Zr2PdGa (P4/mmm)

The starting structure is a calculated one from the Alexandria database (agm001136679).

r2SCAN: meta-GGA DFT, gave the structure
PBEsol: plane-wave DFT, relaxed for itself

Computing times, on virtual CPUs of a shared AMD EPYC server
Method | k-points | One run
r2SCAN | 13×13×5 | 24 s on 1 CPU
PBEsol | 13×13×5 | 14 s on 1 CPU
r2SCAN+D3(BJ) | 13×13×5 | 17 s on 1 CPU
HSE06 | 11×11×4 | 48 s on 4 CPUs
PBEsol+DMFT (w2dynamics) | 16×16×6 | not given
One run is the wall time to compute the 4-atom cell from scratch, at fixed geometry with those k-points, plus any analysis of its bands, orbitals and charges, which differs between methods. DMFT's k-points and times are for primitive cells, which can have fewer atoms, and one run covers its bands and all the iterations of its loop.

The plasma energy is the unscreened one, from the bands' slopes on the Fermi surface, which was sampled on a fine grid of its own, and not on the k-mesh. It is not the plasmon's energy, which is shifted by transitions between bands. Among metals that have been measured, Drude fits to optical data mostly come within 10% of such values for simple and noble metals. They are up to about 40% lower for transition metals and their compounds, and lower still for strongly correlated ones. The mean over directions is a root mean square. The resistivity is only the part that phonons cause in a perfect, ordered crystal, by the Boltzmann equation with harmonic phonons and no thermal expansion. In tests, half of 74 compounds measured 1.1 to 2 times r2SCAN's value, or 1.2 to 2.1 times PBEsol's, in part from their defects. A quarter measured more, carbides often several times as much, and a few about a third less than was computed. The mean over directions is the inverse of the mean conductivity, and is near a polycrystal's value.

{"space_group": "P4/mmm (No. 123)", "abc_angstrom": [3.068, 3.068, 7.803], "angles": [90, 90, 90], "sites": [["Ga", "1d", 0.5, 0.5, 0.5], ["Zr", "2g", 0, 0, 0.2484], ["Pd", "1c", 0.5, 0.5, 0]]}

Property | Method and value
Formation energy (eV/atom) | r2SCAN gives −0.608, PBEsol gives −0.619
Volume per atom (Å³) | r2SCAN gives 18.36, PBEsol gives 17.84
Resistivity from phonons at 300 K (mean over directions), in μΩ cm | r2SCAN gives 29.8, PBEsol gives 24.6
Drude plasma energy (mean over directions), in eV | r2SCAN gives 4.25, PBEsol gives 4.23

It has no band gap in r2SCAN, and the states at the Fermi level are mainly Zr d. It has none in HSE06 either. Dynamical mean-field theory (PBEsol+DMFT in w2dynamics; U = 5.1 eV and J = 0.7 eV on Pd d) describes the paramagnet at 600 K. Such results depend on U and J. The paramagnet is a Fermi liquid. It has a mass enhancement of 1.0 and no large unscreened d moment.

At 0 K, r2SCAN finds no imaginary vibration in a supercell of 128 atoms, though the machine-learned potential SevenNet-l3i5 finds it unstable, with imaginary vibration in a supercell of 64 atoms (down to 38i cm⁻¹).